Orthorhombic InAl2As3 from first principles

The starting structure is that of AlAs (F-43m), with 1/3 of the Al replaced by In in one ordered arrangement.

Method
We optimised the atoms and lattice with plane-wave PBEsol in GPAW, keeping the symmetry. We then ran the hybrid HSE06@PBE (GPAW) on the result. For comparison we relaxed it with the machine-learned potential MACE-MPA-0+D3(BJ).

Computing times, on virtual CPUs of a shared Intel Xeon server
Method | k-points | One run
PBEsol (GPAW) | 4×4×4 | 3.1 min on 2 CPUs
r2SCAN (VASP) | 4×4×4 | not given
HSE06@PBE (GPAW) | 3×3×2 | 4.4 min on 2 CPUs
MACE-MPA-0+D3(BJ) | n/a | under 1 s on 1 CPU
One run is the wall time to compute the 12-atom cell from scratch, at fixed geometry with those k-points, plus any analysis of its bands, orbitals and charges, which differs between methods.

Structure
The crystal is orthorhombic (C222). Its primitive cell in extended XYZ format, in Å:
12
Lattice="-8.7081 0 2.9057 8.7081 0 2.9057 0 5.8091 0" pbc="T T T"
Al 0 2.905 2.906
Al 5.854 2.905 2.906
Al 0 0 0
Al -5.854 2.905 2.906
As -1.379 1.497 4.417
As 1.379 4.312 4.417
As -4.354 1.597 1.453
As -1.379 4.312 1.395
As 1.379 1.497 1.395
As 4.354 4.212 1.453
In -2.893 0 2.906
In 2.893 0 2.906

Al has 4 As at 2.46 to 2.48 Å; In has 4 As at 2.61 Å.

Properties
Band gap (eV): PBEsol gives 1.05, HSE06@PBE gives 1.82
Formation energy (eV/atom): PBEsol gives −0.348, MACE-MPA-0+D3(BJ) gives −0.330
Volume per atom (Å³): PBEsol gives 24.50, MACE-MPA-0+D3(BJ) gives 24.49
Bulk modulus (GPa): MACE-MPA-0+D3(BJ) gives 76
Harmonic-mean electron mass (m_e): PBEsol gives 0.081
Harmonic-mean hole mass (m_e): PBEsol gives 0.17

In PBEsol the gap is direct; the valence edge is mainly As p; the conduction edge is mainly As s and Al s. The tight-binding model GFN1-xTB has no result, as it failed a test of convergence.

Stability
At 0 K, MACE-MPA-0+D3(BJ) finds no imaginary vibration in a supercell of 24 atoms.